Relaxed structures: NiS

A uniaxial stress strained NiS along [111]. Positive strain is tensile. The atoms and the rest of the lattice relaxed, so that the only stress is the imposed one.

NiS (Fm-3m), +1.5% uniaxial strain along [111], spin-polarized, relaxed in PBE (VASP):
{"group": "R-3m", "cell": {"a": 3.332, "c": 8.329}, "sites": [["Ni", "3a", 0, 0, 0], ["S", "3b", 0, 0, 0.5]]}

NiS (Fm-3m), +3% uniaxial strain along [111], spin-polarized, relaxed in PBE (VASP):
{"group": "R-3m", "cell": {"a": 3.314, "c": 8.452}, "sites": [["Ni", "3a", 0, 0, 0], ["S", "3b", 0, 0, 0.5]]}

NiS (Fm-3m), +4.5% uniaxial strain along [111], spin-polarized, relaxed in PBE (VASP):
{"group": "C2/m", "cell": {"a": 5.709, "b": 3.294, "c": 3.435, "beta": 123.68}, "sites": [["Ni", "2a", 0, 0, 0], ["S", "2d", 0, 0.5, 0.5]]}

NiS (Fm-3m), +4.5% uniaxial strain along [111], other dimensions held, spin-polarized, relaxed in PBE (VASP):
{"group": "R-3m", "cell": {"a": 3.35, "c": 8.575}, "sites": [["Ni", "3a", 0, 0, 0], ["S", "3b", 0, 0, 0.5]]}
